IrPt2Sn (P4/mmm)

IrPt2Sn was modelled from RhNi2Sn (P4/mmm) by replacing Ni by Pt, then replacing Rh by Ir.

r2SCAN: meta-GGA DFT (our DFT code), gave the structure
HSE06: hybrid DFT (our DFT code), relaxed for itself
PBEsol: plane-wave DFT (our DFT code), relaxed for itself
RPA@r2SCAN: random-phase approximation (VASP), at the r2SCAN geometry

Computing times, on virtual CPUs of a shared Intel Xeon server
Method | k-points | One run
r2SCAN (our DFT code) | 9×9×9 | 99 s on 1 CPU
PBEsol (our DFT code) | 9×9×9 | 90 s on 1 CPU
MVS (VASP) | 9×9×9 | not given
r2SCAN+rVV10 (our DFT code) | 9×9×9 | 50 s on 1 CPU
HSE06 (our DFT code) | 7×7×7 | 1.8 min on 2 CPUs
RPA@r2SCAN (VASP) | n/a | not given
One run is the wall time to compute the 4-atom cell from scratch, at fixed geometry with those k-points, plus any analysis of its bands, orbitals and charges, which differs between methods. The RPA's time for a cell covers about twenty starts of its program, on the primitive cell and several k-meshes, which count as one run.

The RPA's numerical error is about 5 meV per atom in a crystal with a clear gap and 15 in one without, or at times three times that, so it doesn't resolve smaller differences. The Fermi velocity is from interpolated bands, which at times puts it 10 to 20% too low. HSE06 tends to make a metal's bands too wide and its moments too large, so a GGA is often nearer to measurement. The density of states is a broadened average over interpolated bands, and can be 20% or more from the value at the Fermi level itself.

The crystal is tetragonal, P4/mmm (No. 123), with a = 3.954 Å, c = 4.083 Å. Its sites are Pt 2e (0, 1/2, 1/2); Ir 1a (0, 0, 0); Sn 1c (1/2, 1/2, 0).

Property | r2SCAN | HSE06 | PBEsol | RPA@r2SCAN
Formation energy (eV/atom) | −0.226 | −0.360 | −0.235 | −0.297
Volume per atom (Å³) | 15.96 | 15.78 | 15.75 | n/a
Bulk modulus (GPa) | n/a | 252 | 250 | n/a
Density of states at E_F (states/eV per atom) | 0.54 | 0.45 | 0.55 | n/a
Shear modulus (GPa) | n/a | 103 | 101 | n/a
Debye temperature from elasticity (K) | n/a | 314 | 311 | n/a
Highest phonon at Γ (cm⁻¹) | 187 | 194 | 191 | n/a
Mean Fermi velocity (10⁵ m/s) | 3.4 | 3.8 | 3.4 | n/a

It has no band gap in r2SCAN, and the states at the Fermi level are mainly Pt d and Ir d. It has none in HSE06 either.

At 0 K, r2SCAN finds no imaginary vibration at the zone centre.